Relaxed structures: MgMn2S4

A uniaxial stress strained MgMn2S4 along [110]. Positive strain is tensile. Indices refer to the conventional cell of the ordered crystal (Fd-3m). The atoms and the rest of the lattice relaxed, so that the only stress is the imposed one.

MgMn2S4 (Fd-3m), spin-polarized, unstable to distortion according to a learned potential, relaxed in LDA (GPAW):
{"group": "Fd-3m", "origin": 2, "cell": {"a": 9.75}, "sites": [["Mg", "8a", 0.125, 0.125, 0.125], ["Mn", "16d", 0, 0, 0.5], ["S", "32e", 0.0152, 0.0152, 0.7348]]}

MgMn2S4 (Fd-3m), -1.5% uniaxial strain along [110], spin-polarized, relaxed in LDA (GPAW):
{"group": "Imma", "cell": {"a": 6.791, "b": 6.909, "c": 9.838}, "sites": [["Mg", "4e", 0, 0.25, 0.6271], ["Mn", "4a", 0, 0, 0], ["Mn", "4c", 0.25, 0.25, 0.25], ["S", "8h", 0, 0.0284, 0.233], ["S", "8i", 0.2217, 0.25, 0.017]]}

MgMn2S4 (Fd-3m), -3% uniaxial strain along [110], spin-polarized, relaxed in LDA (GPAW):
{"group": "Imma", "cell": {"a": 6.688, "b": 6.925, "c": 9.922}, "sites": [["Mg", "4e", 0, 0.25, 0.629], ["Mn", "4a", 0, 0, 0], ["Mn", "4c", 0.25, 0.25, 0.25], ["S", "8h", 0, 0.0265, 0.2312], ["S", "8i", 0.2238, 0.25, 0.0187]]}

MgMn2S4 (Fd-3m), -4.5% uniaxial strain along [110], spin-polarized, relaxed in LDA (GPAW):
{"group": "Imma", "cell": {"a": 6.584, "b": 6.941, "c": 10.002}, "sites": [["Mg", "4e", 0, 0.25, 0.631], ["Mn", "4a", 0, 0, 0], ["Mn", "4c", 0.25, 0.25, 0.25], ["S", "8h", 0, 0.0246, 0.2295], ["S", "8i", 0.2262, 0.25, 0.0204]]}

MgMn2S4 (Fd-3m), -4.5% uniaxial strain along [110], other dimensions held, spin-polarized, relaxed in LDA (GPAW):
{"group": "Imma", "cell": {"a": 6.584, "b": 6.894, "c": 9.75}, "sites": [["Mg", "4e", 0, 0.25, 0.6309], ["Mn", "4a", 0, 0, 0], ["Mn", "4c", 0.25, 0.25, 0.25], ["S", "8h", 0, 0.0262, 0.2326], ["S", "8i", 0.2245, 0.25, 0.0173]]}
